Monoclinic Pd2Au3Ag2Si3 from first principles

Pd2Au3Ag2Si3 was modelled from Pd2Au3In2Sn3 (P2/m; itself made from Au3In2 by substitution) by replacing Sn by Si, then replacing In by Ag.

How was it computed?
Structure relaxed by PBEsol in the program VASP. Relaxed separately: the machine-learned potential PET-OMat-S.

Computing times, on virtual CPUs of a shared server
Method | k-points | One run
PBEsol (VASP) | 6×11×3 | 4.7 min on 1 CPU
PET-OMat-S | n/a | under 1 s on 1 CPU
One run is the wall time to compute the 10-atom cell from scratch, at fixed geometry with those k-points, plus any analysis of its bands, orbitals and charges, which differs between methods.

A machine-learned potential finds that this structure, once disturbed, distorts and gains at least 29 meV per atom. The density of states is a broadened average over interpolated bands, and can be 20% or more from the value at the Fermi level itself. In a related crystal, the density of states at E_F still moved on a denser k-mesh.

Where are the atoms?
The crystal is monoclinic (P2/m). Its primitive cell in fractional coordinates:
a, b, c = 6.202, 2.828, 9.912 Å; α, β, γ = 90°, 71.05°, 90°
Pd 0.2015 0 0.2893
Pd 0.7985 0 0.7107
Ag 0.6273 0.5 0.2105
Ag 0.3727 0.5 0.7895
Si 0.3008 0.5 0.0756
Si 0.6992 0.5 0.9244
Si 0 0.5 0.5
Au 0.7217 0 0.4279
Au 0 0 0
Au 0.2783 0 0.5721

What is known of its stability?
At 0 K, PET-OMat-S finds it unstable, with imaginary vibration in a supercell of 80 atoms (down to 42i cm⁻¹).

What does the calculation predict?
Formation energy (eV/atom): PBEsol gives −0.135, PET-OMat-S gives −0.116
Volume per atom (Å³): PBEsol gives 16.44, PET-OMat-S gives 17.24
Bulk modulus (GPa): PET-OMat-S gives 114
Density of states at E_F (states/eV per atom): PBEsol gives 0.30

It has no band gap in PBEsol.